Relaxed structures: Si6C5Ge

In Si6C5Ge, every Si atom was replaced by Sn or Pb. Each began in the structure of Si6C5Ge, and the atoms and the lattice relaxed within its symmetry.

Si6C5Ge (P3m1), unstable to distortion according to a learned potential, relaxed in r2SCAN+rVV10 (our DFT code):
{"group": "P3m1", "cell": {"a": 3.045, "c": 18.469}, "sites": [["C", "1a", 0, 0, 0.489], ["C", "1a", 0, 0, 0.7626], ["C", "1c", "2/3", "1/3", 0.3521], ["C", "1c", "2/3", "1/3", 0.6258], ["C", "1c", "2/3", "1/3", 0.8997], ["Ge", "1a", 0, 0, 0.0691], ["Si", "1a", 0, 0, 0.3866], ["Si", "1a", 0, 0, 0.6603], ["Si", "1a", 0, 0, 0.9345], ["Si", "1c", "2/3", "1/3", 0.2496], ["Si", "1c", "2/3", "1/3", 0.5235], ["Si", "1c", "2/3", "1/3", 0.7972]]}

Si6C5Ge (P3m1), unstable to distortion according to a learned potential, relaxed in rVV10 (our DFT code):
{"group": "P3m1", "cell": {"a": 3.08, "c": 18.703}, "sites": [["C", "1a", 0, 0, 0.4895], ["C", "1a", 0, 0, 0.7622], ["C", "1c", "2/3", "1/3", 0.353], ["C", "1c", "2/3", "1/3", 0.6258], ["C", "1c", "2/3", "1/3", 0.8988], ["Ge", "1a", 0, 0, 0.0688], ["Si", "1a", 0, 0, 0.3873], ["Si", "1a", 0, 0, 0.6602], ["Si", "1a", 0, 0, 0.9335], ["Si", "1c", "2/3", "1/3", 0.2507], ["Si", "1c", "2/3", "1/3", 0.5238], ["Si", "1c", "2/3", "1/3", 0.7966]]}

Si6C5Ge (P3m1), unstable to distortion according to a learned potential, relaxed in LDA (VASP):
{"group": "P3m1", "cell": {"a": 3.033, "c": 18.017}, "sites": [["C", "1a", 0, 0, 0.4854], ["C", "1a", 0, 0, 0.7652], ["C", "1c", "2/3", "1/3", 0.3455], ["C", "1c", "2/3", "1/3", 0.6252], ["C", "1c", "2/3", "1/3", 0.9054], ["Ge", "1a", 0, 0, 0.0791], ["Si", "1a", 0, 0, 0.3807], ["Si", "1a", 0, 0, 0.6606], ["Si", "1a", 0, 0, 0.9409], ["Si", "1c", "2/3", "1/3", 0.2406], ["Si", "1c", "2/3", "1/3", 0.5207], ["Si", "1c", "2/3", "1/3", 0.8006]]}

Sn6C5Ge (P3m1), relaxed in rVV10 (our DFT code):
{"group": "P3m1", "cell": {"a": 3.691, "c": 18.961}, "sites": [["C", "1a", 0, 0, 0.4692], ["C", "1a", 0, 0, 0.7802], ["C", "1c", "2/3", "1/3", 0.3137], ["C", "1c", "2/3", "1/3", 0.6247], ["C", "1c", "2/3", "1/3", 0.9362], ["Ge", "1a", 0, 0, 0.118], ["Sn", "1a", 0, 0, 0.3517], ["Sn", "1a", 0, 0, 0.6623], ["Sn", "1a", 0, 0, 0.9734], ["Sn", "1c", "2/3", "1/3", 0.196], ["Sn", "1c", "2/3", "1/3", 0.5071], ["Sn", "1c", "2/3", "1/3", 0.8175]]}

Sn6C5Ge (P3m1), relaxed in LDA (VASP):
{"group": "P3m1", "cell": {"a": 3.61, "c": 18.537}, "sites": [["C", "1a", 0, 0, 0.469], ["C", "1a", 0, 0, 0.7808], ["C", "1c", "2/3", "1/3", 0.3132], ["C", "1c", "2/3", "1/3", 0.625], ["C", "1c", "2/3", "1/3", 0.937], ["Ge", "1a", 0, 0, 0.1168], ["Sn", "1a", 0, 0, 0.3512], ["Sn", "1a", 0, 0, 0.6626], ["Sn", "1a", 0, 0, 0.974], ["Sn", "1c", "2/3", "1/3", 0.1953], ["Sn", "1c", "2/3", "1/3", 0.507], ["Sn", "1c", "2/3", "1/3", 0.8182]]}

Pb6C5Ge (P3m1), unstable to distortion according to a learned potential, relaxed in r2SCAN+rVV10 (our DFT code):
{"group": "P3m1", "cell": {"a": 3.668, "c": 21.162}, "sites": [["C", "1a", 0, 0, 0.4796], ["C", "1a", 0, 0, 0.77], ["C", "1c", "2/3", "1/3", 0.3327], ["C", "1c", "2/3", "1/3", 0.6248], ["C", "1c", "2/3", "1/3", 0.9154], ["Ge", "1a", 0, 0, 0.0904], ["Pb", "1a", 0, 0, 0.3702], ["Pb", "1a", 0, 0, 0.6625], ["Pb", "1a", 0, 0, 0.9574], ["Pb", "1c", "2/3", "1/3", 0.2215], ["Pb", "1c", "2/3", "1/3", 0.5166], ["Pb", "1c", "2/3", "1/3", 0.8087]]}

Pb6C5Ge (P3m1), unstable to distortion according to a learned potential, relaxed in rVV10 (our DFT code):
{"group": "P3m1", "cell": {"a": 3.747, "c": 21.539}, "sites": [["C", "1a", 0, 0, 0.4792], ["C", "1a", 0, 0, 0.7704], ["C", "1c", "2/3", "1/3", 0.3314], ["C", "1c", "2/3", "1/3", 0.6248], ["C", "1c", "2/3", "1/3", 0.9162], ["Ge", "1a", 0, 0, 0.093], ["Pb", "1a", 0, 0, 0.3692], ["Pb", "1a", 0, 0, 0.6624], ["Pb", "1a", 0, 0, 0.9582], ["Pb", "1c", "2/3", "1/3", 0.2202], ["Pb", "1c", "2/3", "1/3", 0.5161], ["Pb", "1c", "2/3", "1/3", 0.8091]]}

Pb6C5Ge (P3m1), unstable to distortion according to a learned potential, relaxed in LDA (VASP) (doubtful: this method may have relaxed the cell to another structure than the given one):
{"group": "P3m1", "cell": {"a": 3.728, "c": 20.171}, "sites": [["C", "1a", 0, 0, 0.4731], ["C", "1a", 0, 0, 0.776], ["C", "1c", "2/3", "1/3", 0.3201], ["C", "1c", "2/3", "1/3", 0.6246], ["C", "1c", "2/3", "1/3", 0.9279], ["Ge", "1a", 0, 0, 0.1096], ["Pb", "1a", 0, 0, 0.3591], ["Pb", "1a", 0, 0, 0.6624], ["Pb", "1a", 0, 0, 0.9674], ["Pb", "1c", "2/3", "1/3", 0.205], ["Pb", "1c", "2/3", "1/3", 0.5109], ["Pb", "1c", "2/3", "1/3", 0.8139]]}
